Relaxed structures: WCoNi2

In WCoNi2, one Ni atom in 18 was replaced by Al or Cu. All runs used one cell of 36 atoms, in which the atoms and the lattice relaxed.

Al substituting for Ni in WCoNi2 (I4/mmm), 1 in 18, relaxed in r2SCAN:
{"group": "I-4m2", "cell": {"a": 10.493, "c": 7.574}, "sites": [["Al", "2b", 0, 0, 0.5], ["Co", "2d", 0, 0.5, 0.75], ["Co", "8h", 0.1669, 0.3331, 0.25], ["Co", "8i", 0, 0.1617, 0.7513], ["Ni", "2a", 0, 0, 0], ["Ni", "8g", 0.1654, 0.1654, 0.5], ["Ni", "8g", 0.168, 0.168, 0], ["Ni", "8i", 0, 0.3332, 0.5005], ["Ni", "8i", 0, 0.3339, 0.9979], ["W", "2c", 0, 0.5, 0.25], ["W", "8h", 0.1664, 0.3336, 0.75], ["W", "8i", 0, 0.1739, 0.2408]]}

Al substituting for Ni in WCoNi2 (I4/mmm), 1 in 18, relaxed in PBEsol:
{"group": "I-4m2", "cell": {"a": 10.481, "c": 7.537}, "sites": [["Al", "2b", 0, 0, 0.5], ["Co", "2d", 0, 0.5, 0.75], ["Co", "8h", 0.1669, 0.3331, 0.25], ["Co", "8i", 0, 0.1619, 0.7514], ["Ni", "2a", 0, 0, 0], ["Ni", "8g", 0.1656, 0.1656, 0.5], ["Ni", "8g", 0.168, 0.168, 0], ["Ni", "8i", 0, 0.3332, 0.5005], ["Ni", "8i", 0, 0.3339, 0.9979], ["W", "2c", 0, 0.5, 0.25], ["W", "8h", 0.1664, 0.3336, 0.75], ["W", "8i", 0, 0.1739, 0.2407]]}

Cu substituting for Ni in WCoNi2 (I4/mmm), 1 in 18, relaxed in r2SCAN:
{"group": "I-4m2", "cell": {"a": 10.496, "c": 7.522}, "sites": [["Co", "2d", 0, 0.5, 0.75], ["Co", "8h", 0.1667, 0.3333, 0.25], ["Co", "8i", 0, 0.165, 0.7519], ["Cu", "2b", 0, 0, 0.5], ["Ni", "2a", 0, 0, 0], ["Ni", "8g", 0.1665, 0.1665, 0.5], ["Ni", "8g", 0.167, 0.167, 0], ["Ni", "8i", 0, 0.333, 0.5004], ["Ni", "8i", 0, 0.3336, 0.9995], ["W", "2c", 0, 0.5, 0.25], ["W", "8h", 0.1666, 0.3334, 0.75], ["W", "8i", 0, 0.1692, 0.2469]]}

Cu substituting for Ni in WCoNi2 (I4/mmm), 1 in 18, relaxed in PBEsol:
{"group": "I-4m2", "cell": {"a": 10.482, "c": 7.486}, "sites": [["Co", "2d", 0, 0.5, 0.75], ["Co", "8h", 0.1667, 0.3333, 0.25], ["Co", "8i", 0, 0.1652, 0.7517], ["Cu", "2b", 0, 0, 0.5], ["Ni", "2a", 0, 0, 0], ["Ni", "8g", 0.1665, 0.1665, 0.5], ["Ni", "8g", 0.1671, 0.1671, 0], ["Ni", "8i", 0, 0.333, 0.5003], ["Ni", "8i", 0, 0.3336, 0.9995], ["W", "2c", 0, 0.5, 0.25], ["W", "8h", 0.1666, 0.3334, 0.75], ["W", "8i", 0, 0.1691, 0.2469]]}
